MgCdHg2Te4 (P4mm)

This crystal was derived from MgCdHg2S4 (P4mm; itself made from CdS by substitution) by replacing S by Te.

Structure relaxed by r2SCAN in the program VASP. Also run on that structure: the hybrid HSE06 (VASP). Relaxed separately: PBEsol (VASP) and the machine-learned potential PET-MAD-S 1.6.

Computing times, on virtual CPUs of a shared AMD EPYC server
Method | k-points | One run
r2SCAN (VASP) | 8×8×3 | not given
r2SCAN (GPAW) | 8×8×3 | 3.5 min on 6 CPUs
PBEsol (VASP) | 8×8×3 | not given
LAK (VASP) | 8×8×3 | not given
HSE06 (VASP) | 8×8×4 | not given
PET-MAD-S 1.6 | n/a | under 1 s on 1 CPU
One run is the wall time to compute the 8-atom cell from scratch, at fixed geometry with those k-points, plus any analysis of its bands, orbitals and charges, which differs between methods. HSE06 (VASP) takes its exact exchange from every second k-point along each axis.

A machine-learned potential finds that this structure, once disturbed, distorts and gains at least 19 meV per atom. HSE06 tends to make a metal's bands too wide and its moments too large, so a GGA is often nearer to measurement. The density of states is a broadened average over interpolated bands, and can be 20% or more from the value at the Fermi level itself.

{"space_group": "P4mm (No. 99)", "abc_angstrom": [4.234, 4.234, 12.557], "angles": [90, 90, 90], "sites": [["Mg", "1a", 0, 0, 0.0018], ["Te", "1a", 0, 0, 0.7621], ["Te", "1b", 0.5, 0.5, 0.4923], ["Te", "1a", 0, 0, 0.2365], ["Te", "1b", 0.5, 0.5, 0.0057], ["Cd", "1b", 0.5, 0.5, 0.249], ["Hg", "1b", 0.5, 0.5, 0.7527], ["Hg", "1a", 0, 0, 0.4999]]}

Formation energy (eV/atom): r2SCAN gives −0.355, PBEsol gives −0.289, PET-MAD-S 1.6 gives −0.385
Volume per atom (Å³): r2SCAN gives 28.13, PBEsol gives 27.02, PET-MAD-S 1.6 gives 28.08
Bulk modulus (GPa): PET-MAD-S 1.6 gives 48
Density of states at E_F (states/eV per atom): r2SCAN gives 0.47, HSE06 gives 0.38, PBEsol gives 0.47

It has no band gap in r2SCAN, and the states at the Fermi level are mainly Te p. It has none in HSE06 either.

At 0 K, PET-MAD-S 1.6 finds it unstable, with imaginary vibration in a supercell of 32 atoms (down to 57i cm⁻¹).